Relaxed structures: Ag2CuPSe4

In Ag2CuPSe4, every P atom was replaced by As or Sb. Each began in the structure of Ag2CuPSe4, and the atoms and the lattice relaxed within its symmetry.

Ag2CuPSe4 (I-4), relaxed in PBEsol (our DFT code):
{"group": "I-4", "cell": {"a": 5.834, "c": 10.63}, "sites": [["Ag", "2a", 0, 0, 0], ["Ag", "2d", 0, 0.5, 0.75], ["Cu", "2b", 0, 0, 0.5], ["P", "2c", 0, 0.5, 0.25], ["Se", "8g", 0.2078, 0.2612, 0.3736]]}

Ag2CuPSe4 (I-4), relaxed in GAM (VASP):
{"group": "I-4", "cell": {"a": 6.138, "c": 10.937}, "sites": [["Ag", "2a", 0, 0, 0], ["Ag", "2d", 0, 0.5, 0.75], ["Cu", "2b", 0, 0, 0.5], ["P", "2c", 0, 0.5, 0.25], ["Se", "8g", 0.1925, 0.275, 0.3684]]}

Ag2CuPSe4 (I-4), relaxed in r2SCAN+D3(BJ) (our DFT code):
{"group": "I-4", "cell": {"a": 5.91, "c": 10.466}, "sites": [["Ag", "2a", 0, 0, 0], ["Ag", "2d", 0, 0.5, 0.75], ["Cu", "2b", 0, 0, 0.5], ["P", "2c", 0, 0.5, 0.25], ["Se", "8g", 0.2028, 0.2642, 0.3729]]}

Ag2CuPSe4 (I-4), relaxed in SCAN0 (VASP):
{"group": "I-4", "cell": {"a": 5.917, "c": 10.532}, "sites": [["Ag", "2a", 0, 0, 0], ["Ag", "2d", 0, 0.5, 0.75], ["Cu", "2b", 0, 0, 0.5], ["P", "2c", 0, 0.5, 0.25], ["Se", "8g", 0.2001, 0.2693, 0.3714]]}

Ag2CuPSe4 (I-4), relaxed in HSE06 (VASP):
{"group": "I-4", "cell": {"a": 5.941, "c": 10.701}, "sites": [["Ag", "2a", 0, 0, 0], ["Ag", "2d", 0, 0.5, 0.75], ["Cu", "2b", 0, 0, 0.5], ["P", "2c", 0, 0.5, 0.25], ["Se", "8g", 0.2008, 0.2693, 0.3709]]}

Ag2CuPSe4 (I-4), relaxed in LDA (CP2K):
{"group": "I-4", "cell": {"a": 5.777, "c": 10.643}, "sites": [["Ag", "2a", 0, 0, 0], ["Ag", "2d", 0, 0.5, 0.75], ["Cu", "2b", 0, 0, 0.5], ["P", "2c", 0, 0.5, 0.25], ["Se", "8g", 0.2098, 0.2601, 0.3737]]}

Ag2CuAsSe4 (I-4), relaxed in PBEsol (our DFT code):
{"group": "I-4", "cell": {"a": 5.87, "c": 10.974}, "sites": [["Ag", "2a", 0, 0, 0], ["Ag", "2d", 0, 0.5, 0.75], ["As", "2c", 0, 0.5, 0.25], ["Cu", "2b", 0, 0, 0.5], ["Se", "8g", 0.2198, 0.2489, 0.3789]]}

Ag2CuAsSe4 (I-4), relaxed in GAM (VASP):
{"group": "I-4", "cell": {"a": 6.188, "c": 11.256}, "sites": [["Ag", "2a", 0, 0, 0], ["Ag", "2d", 0, 0.5, 0.75], ["As", "2c", 0, 0.5, 0.25], ["Cu", "2b", 0, 0, 0.5], ["Se", "8g", 0.2037, 0.2623, 0.3741]]}

Ag2CuAsSe4 (I-4), relaxed in r2SCAN+D3(BJ) (our DFT code):
{"group": "I-4", "cell": {"a": 5.943, "c": 10.81}, "sites": [["Ag", "2a", 0, 0, 0], ["Ag", "2d", 0, 0.5, 0.75], ["As", "2c", 0, 0.5, 0.25], ["Cu", "2b", 0, 0, 0.5], ["Se", "8g", 0.2137, 0.2527, 0.3779]]}

Ag2CuAsSe4 (I-4), relaxed in SCAN0 (VASP):
{"group": "I-4", "cell": {"a": 5.954, "c": 10.826}, "sites": [["Ag", "2a", 0, 0, 0], ["Ag", "2d", 0, 0.5, 0.75], ["As", "2c", 0, 0.5, 0.25], ["Cu", "2b", 0, 0, 0.5], ["Se", "8g", 0.2098, 0.2591, 0.3758]]}

Ag2CuAsSe4 (I-4), relaxed in HSE06 (VASP):
{"group": "I-4", "cell": {"a": 5.984, "c": 11.011}, "sites": [["Ag", "2a", 0, 0, 0], ["Ag", "2d", 0, 0.5, 0.75], ["As", "2c", 0, 0.5, 0.25], ["Cu", "2b", 0, 0, 0.5], ["Se", "8g", 0.2104, 0.2594, 0.3753]]}

Ag2CuAsSe4 (I-4), relaxed in LDA (CP2K):
{"group": "I-4", "cell": {"a": 5.817, "c": 10.979}, "sites": [["Ag", "2a", 0, 0, 0], ["Ag", "2d", 0, 0.5, 0.75], ["As", "2c", 0, 0.5, 0.25], ["Cu", "2b", 0, 0, 0.5], ["Se", "8g", 0.222, 0.2477, 0.379]]}

Ag2CuSbSe4 (I-4), relaxed in PBEsol (our DFT code):
{"group": "I-4", "cell": {"a": 5.929, "c": 11.376}, "sites": [["Ag", "2a", 0, 0, 0], ["Ag", "2d", 0, 0.5, 0.75], ["Cu", "2b", 0, 0, 0.5], ["Sb", "2c", 0, 0.5, 0.25], ["Se", "8g", 0.2317, 0.2364, 0.3839]]}

Ag2CuSbSe4 (I-4), relaxed in GAM (VASP):
{"group": "I-4", "cell": {"a": 6.25, "c": 11.71}, "sites": [["Ag", "2a", 0, 0, 0], ["Ag", "2d", 0, 0.5, 0.75], ["Cu", "2b", 0, 0, 0.5], ["Sb", "2c", 0, 0.5, 0.25], ["Se", "8g", 0.2155, 0.25, 0.3786]]}

Ag2CuSbSe4 (I-4), relaxed in r2SCAN+D3(BJ) (our DFT code):
{"group": "I-4", "cell": {"a": 5.989, "c": 11.287}, "sites": [["Ag", "2a", 0, 0, 0], ["Ag", "2d", 0, 0.5, 0.75], ["Cu", "2b", 0, 0, 0.5], ["Sb", "2c", 0, 0.5, 0.25], ["Se", "8g", 0.2259, 0.2401, 0.3826]]}

Ag2CuSbSe4 (I-4), relaxed in SCAN0 (VASP):
{"group": "I-4", "cell": {"a": 5.992, "c": 11.352}, "sites": [["Ag", "2a", 0, 0, 0], ["Ag", "2d", 0, 0.5, 0.75], ["Cu", "2b", 0, 0, 0.5], ["Sb", "2c", 0, 0.5, 0.25], ["Se", "8g", 0.2222, 0.2462, 0.3801]]}

Ag2CuSbSe4 (I-4), relaxed in HSE06 (VASP):
{"group": "I-4", "cell": {"a": 6.04, "c": 11.454}, "sites": [["Ag", "2a", 0, 0, 0], ["Ag", "2d", 0, 0.5, 0.75], ["Cu", "2b", 0, 0, 0.5], ["Sb", "2c", 0, 0.5, 0.25], ["Se", "8g", 0.2221, 0.2472, 0.3797]]}

Ag2CuSbSe4 (I-4), relaxed in LDA (CP2K):
{"group": "I-4", "cell": {"a": 5.881, "c": 11.354}, "sites": [["Ag", "2a", 0, 0, 0], ["Ag", "2d", 0, 0.5, 0.75], ["Cu", "2b", 0, 0, 0.5], ["Sb", "2c", 0, 0.5, 0.25], ["Se", "8g", 0.2338, 0.2354, 0.3841]]}

Ag2CuSbSe4 (I-4), held on the lattice of Ag2CuPSe4, relaxed in r2SCAN (our DFT code):
{"group": "I-4", "cell": {"a": 5.938, "c": 10.584}, "sites": [["Ag", "2a", 0, 0, 0], ["Ag", "2d", 0, 0.5, 0.75], ["Cu", "2b", 0, 0, 0.5], ["Sb", "2c", 0, 0.5, 0.25], ["Se", "8g", 0.2285, 0.2388, 0.3841]]}

Ag2CuSbSe4 (I-4), held on the lattice of Ag2CuPSe4, relaxed in PBEsol (our DFT code):
{"group": "I-4", "cell": {"a": 5.834, "c": 10.63}, "sites": [["Ag", "2a", 0, 0, 0], ["Ag", "2d", 0, 0.5, 0.75], ["Cu", "2b", 0, 0, 0.5], ["Sb", "2c", 0, 0.5, 0.25], ["Se", "8g", 0.2344, 0.2351, 0.3853]]}

Ag2CuSbSe4 (I-4), held on the lattice of Ag2CuPSe4, relaxed in GAM (VASP):
{"group": "I-4", "cell": {"a": 6.137, "c": 10.937}, "sites": [["Ag", "2a", 0, 0, 0], ["Ag", "2d", 0, 0.5, 0.75], ["Cu", "2b", 0, 0, 0.5], ["Sb", "2c", 0, 0.5, 0.25], ["Se", "8g", 0.2196, 0.2467, 0.3811]]}

Ag2CuSbSe4 (I-4), held on the lattice of Ag2CuPSe4, relaxed in r2SCAN+D3(BJ) (our DFT code):
{"group": "I-4", "cell": {"a": 5.91, "c": 10.465}, "sites": [["Ag", "2a", 0, 0, 0], ["Ag", "2d", 0, 0.5, 0.75], ["Cu", "2b", 0, 0, 0.5], ["Sb", "2c", 0, 0.5, 0.25], ["Se", "8g", 0.2293, 0.2384, 0.3843]]}

Ag2CuSbSe4 (I-4), held on the lattice of Ag2CuPSe4, relaxed in SCAN0 (VASP):
{"group": "I-4", "cell": {"a": 5.917, "c": 10.533}, "sites": [["Ag", "2a", 0, 0, 0], ["Ag", "2d", 0, 0.5, 0.75], ["Cu", "2b", 0, 0, 0.5], ["Sb", "2c", 0, 0.5, 0.25], ["Se", "8g", 0.2259, 0.2432, 0.3826]]}

Ag2CuSbSe4 (I-4), held on the lattice of Ag2CuPSe4, relaxed in HSE06 (VASP):
{"group": "I-4", "cell": {"a": 5.942, "c": 10.702}, "sites": [["Ag", "2a", 0, 0, 0], ["Ag", "2d", 0, 0.5, 0.75], ["Cu", "2b", 0, 0, 0.5], ["Sb", "2c", 0, 0.5, 0.25], ["Se", "8g", 0.2261, 0.2439, 0.3821]]}

Ag2CuSbSe4 (I-4), held on the lattice of Ag2CuPSe4, relaxed in LDA (CP2K):
{"group": "I-4", "cell": {"a": 5.778, "c": 10.642}, "sites": [["Ag", "2a", 0, 0, 0], ["Ag", "2d", 0, 0.5, 0.75], ["Cu", "2b", 0, 0, 0.5], ["Sb", "2c", 0, 0.5, 0.25], ["Se", "8g", 0.2347, 0.7647, 0.6149]]}
